Relaxed structures: VMoSi

The outermost plane of V on both faces of a (10-10) film of VMoSi was replaced by Zr, Nb or Hf. The film has 18 atoms in its cell. They relaxed, at the in-plane lattice that an earlier step gave it.

A (10-10) film of VMoSi, about 12 Å thick (on the ordered crystal's own axes), relaxed in PBEsol:
18
Lattice="6.6275 0 0 0 3.1907 0 0 0 23.3022" pbc="T T F"
Si 0.099 0 6.832
Mo 4.711 1.595 6.757
V 2.619 0 7.13
V 5.014 0 8.752
Si 3.228 1.595 8.769
Mo 0.643 1.595 8.85
V 2.403 0 10.266
Si 6.559 0 10.695
Mo 4.549 1.595 11.089
Mo 1.235 1.595 12.213
Si 3.245 0 12.608
V 5.717 0 13.036
Mo 3.957 1.595 14.452
Si 6.541 1.595 14.533
V 1.7 0 14.55
V 5.932 0 16.172
Si 3.412 0 16.47
Mo 1.397 1.595 16.545

A (10-10) film of VMoSi, about 12 Å thick (on the ordered crystal's own axes), with Zr for the outermost V, relaxed in PBEsol:
18
Lattice="6.6275 0 0 0 3.1907 0 0 0 22.788" pbc="T T F"
Zr 2.62 0 6.425
Mo 4.822 1.595 6.462
Si 0.038 0 6.677
Si 3.208 1.595 8.428
V 4.989 0 8.542
Mo 0.609 1.595 8.658
V 2.409 0 9.976
Si 6.567 0 10.488
Mo 4.56 1.595 10.766
Mo 1.247 1.595 12.022
Si 3.253 0 12.3
V 5.723 0 12.812
Mo 3.923 1.595 14.13
V 1.675 0 14.246
Si 6.522 1.595 14.36
Si 3.352 0 16.111
Mo 1.509 1.595 16.326
Zr 5.934 0 16.363

A (10-10) film of VMoSi, about 12 Å thick (on the ordered crystal's own axes), with Nb for the outermost V, relaxed in PBEsol:
18
Lattice="6.6275 0 0 0 3.1907 0 0 0 22.788" pbc="T T F"
Mo 4.735 1.595 6.447
Si 0.039 0 6.58
Nb 2.604 0 6.714
V 5.027 0 8.513
Si 3.252 1.595 8.52
Mo 0.621 1.595 8.596
V 2.403 0 10
Si 6.574 0 10.456
Mo 4.568 1.595 10.805
Mo 1.254 1.595 11.983
Si 3.261 0 12.332
V 5.717 0 12.788
Mo 3.935 1.595 14.192
V 1.713 0 14.275
Si 6.566 1.595 14.268
Nb 5.918 0 16.074
Si 3.353 0 16.208
Mo 1.421 1.595 16.341

A (10-10) film of VMoSi, about 12 Å thick (on the ordered crystal's own axes), with Hf for the outermost V, relaxed in PBEsol:
18
Lattice="6.6275 0 0 0 3.1907 0 0 0 22.788" pbc="T T F"
Hf 2.617 0 6.471
Mo 4.82 1.595 6.48
Si 0.045 0 6.655
Si 3.219 1.595 8.446
V 4.993 0 8.531
Mo 0.633 1.595 8.645
V 2.405 0 9.981
Si 6.553 0 10.467
Mo 4.54 1.595 10.807
Mo 1.226 1.595 11.982
Si 3.239 0 12.321
V 5.719 0 12.807
Mo 3.946 1.595 14.143
V 1.679 0 14.257
Si 6.532 1.595 14.342
Si 3.359 0 16.133
Hf 5.931 0 16.317
Mo 1.506 1.595 16.308
